Computed properties of La6Sn3O2 (I4/mmm)

The starting structure is a calculated one from the Alexandria database (agm005614716).

The geometry is from r2SCAN (our DFT code, 500 eV cutoff) under symmetry constraints. Single-point runs followed with the hybrid HSE06 (our DFT code). Values from PBEsol (our DFT code) and the machine-learned potential SevenNet-0 follow a separate relaxation.

Computing times, on virtual CPUs of a shared AMD EPYC server
Method | k-points | One run
r2SCAN (our DFT code) | 7×7×7 | 1.7 min on 1 CPU
r2SCAN (VASP) | 7×7×7 | not given
PBEsol (our DFT code) | 7×7×7 | 77 s on 1 CPU
r2SCAN+D3(BJ) (our DFT code) | 7×7×7 | 86 s on 1 CPU
HSE06 (our DFT code) | 7×7×7 | 47 s on 16 CPUs
SevenNet-0 | n/a | under 1 s on 1 CPU
One run is the wall time to compute the 11-atom cell from scratch, at fixed geometry with those k-points, plus any analysis of its bands, orbitals and charges, which differs between methods.

HSE06 tends to make a metal's bands too wide and its moments too large, so a GGA is often nearer to measurement. The density of states is a broadened average over interpolated bands, and can be 20% or more from the value at the Fermi level itself.

data_La6Sn3O2
_symmetry_space_group_name_H-M 'I4/mmm'
_symmetry_Int_Tables_number 139
_cell_length_a 4.926
_cell_length_b 4.926
_cell_length_c 26.537
_cell_angle_alpha 90
_cell_angle_beta 90
_cell_angle_gamma 90
loop_
_atom_site_label
_atom_site_fract_x
_atom_site_fract_y
_atom_site_fract_z
O1 0 0 0.3964
Sn1 0 0 0
Sn2 0 0 0.1765
La1 0 0 0.3045
La2 0 0.5 0.082

Property | Method and value
Formation energy (eV/atom) | r2SCAN gives −1.708, PBEsol gives −1.551, SevenNet-0 gives −1.625
Volume per atom (Å³) | r2SCAN gives 29.27, PBEsol gives 28.09, SevenNet-0 gives 29.28
Bulk modulus (GPa) | PBEsol gives 64, SevenNet-0 gives 56
Density of states within 0.4 eV of E_F (states/eV per atom) | r2SCAN gives 0.49, HSE06 gives 0.42, PBEsol gives 0.57
Shear modulus (GPa) | PBEsol gives 30, SevenNet-0 gives 18
Debye temperature from elasticity (K) | PBEsol gives 235, SevenNet-0 gives 185
Highest phonon at Γ (cm⁻¹) | PBEsol gives 286, SevenNet-0 gives 216

It has no band gap in r2SCAN, and the states at the Fermi level are mainly La d. It has none in HSE06 either.

At 0 K, PBEsol finds no imaginary vibration at the zone centre.